BaPt2BAs (I4mm)

BaPt2BAs was derived from BaIr2BAs (I4mm) by replacing Ir by Pt.

How was it computed?
Structure relaxed by r2SCAN in our DFT code. Relaxed separately: the hybrid HSE06 (our DFT code).

Computing times, on virtual CPUs of a shared AMD EPYC server
Method | k-points | One run
r2SCAN (our DFT code) | 10×10×10 | 81 s on 1 CPU
r2SCAN+D3(BJ) (our DFT code) | 10×10×10 | 42 s on 1 CPU
r2SCAN-L (VASP) | 10×10×10 | not given
HSE06 (our DFT code) | 8×8×8 | 68 s on 6 CPUs
HSEsol (our DFT code) | 8×8×8 | 80 s on 6 CPUs
One run is the wall time to compute the 5-atom cell from scratch, at fixed geometry with those k-points, plus any analysis of its bands, orbitals and charges, which differs between methods.

The plasma energy is the unscreened one, from the bands' slopes on the Fermi surface, which was sampled on a fine grid of its own, and not on the k-mesh. It is not the plasmon's energy, which is shifted by transitions between bands. Among metals that have been measured, Drude fits to optical data mostly come within 10% of such values for simple and noble metals. They are up to about 40% lower for transition metals and their compounds, and lower still for strongly correlated ones. The mean over directions is a root mean square, and can be far from the value in any one direction: here the values in the basal plane and along c differ by a factor of up to 2.3. Spin-orbit coupling can matter with Pt: in tests on metals with 5d elements, it lowered the plasma energy by 5% typically and 17% at most. The product ρλ of resistivity and mean free path follows from the Fermi surface alone, which was sampled on a fine grid of its own, and not on the k-mesh. It assumes one mean free path λ for all electrons, and gives neither ρ nor λ by itself. The smaller it is, the less resistivity a thin film's or wire's surfaces add. As a guide to real films it is rough: among metals that have been measured, fits to resistivity against thickness match it for some, and are larger for most, at times tenfold. The mean over directions is a harmonic one, and can be far from the value in any one direction: here the values in the basal plane and along c differ by a factor of up to 5.5. Spin-orbit coupling can matter with Pt: in tests on W and Pt, it raised ρλ by 10 to 25%. HSE06 tends to make a metal's bands too wide and its moments too large, so a GGA is often nearer to measurement.

Where are the atoms?
data_BaPt2BAs
_symmetry_space_group_name_H-M 'I4mm'
_symmetry_Int_Tables_number 107
_cell_length_a 4.067
_cell_length_b 4.067
_cell_length_c 12.221
_cell_angle_alpha 90
_cell_angle_beta 90
_cell_angle_gamma 90
loop_
_atom_site_label
_atom_site_fract_x
_atom_site_fract_y
_atom_site_fract_z
B1 0 0 0.3226
As1 0 0 0.6361
Ba1 0 0 0.0042
Pt1 0 0.5 0.2681

What is known of its stability?
At 0 K, PBEsol in our DFT code finds it unstable, with imaginary vibration at the zone centre (down to 41i cm⁻¹), though HSE06 finds no imaginary vibration at the zone centre.

What does the calculation predict?
Method | Formation energy (eV/atom) | Volume per atom (Å³) | Drude plasma energy (mean over directions), in eV | Resistivity times mean free path, ρλ (mean over directions), in 10⁻¹⁶ Ω m²
r2SCAN | −0.592 | 20.22 | 1.87 | 29.4
HSE06 | −0.599 | 20.04 | n/a | n/a

It has no band gap in r2SCAN, and the states at the Fermi level are mainly Pt d and As p. It has none in HSE06 or HSEsol either.